Relaxed structures: GaInAsSb

In GaInAsSb, every Sb atom was replaced by N or Bi. Each began in the structure of GaInAsSb, and the atoms and the lattice relaxed within its symmetry.

GaInAsBi (Pmm2), relaxed in PBEsol (VASP):
{"group": "Pmm2", "cell": {"a": 4.323, "b": 4.4, "c": 6.271}, "sites": [["As", "1c", 0.5, 0, 0.2343], ["Bi", "1b", 0, 0.5, 0.7701], ["Ga", "1a", 0, 0, 0.0222], ["In", "1d", 0.5, 0.5, 0.4735]]}

GaInAsBi (Pmm2), held on the lattice of GaInAsSb, relaxed in PBEsol (VASP):
{"group": "Pmm2", "cell": {"a": 4.286, "b": 4.327, "c": 6.128}, "sites": [["As", "1c", 0.5, 0, 0.2329], ["Bi", "1b", 0, 0.5, 0.7698], ["Ga", "1a", 0, 0, 0.0234], ["In", "1d", 0.5, 0.5, 0.4739]]}
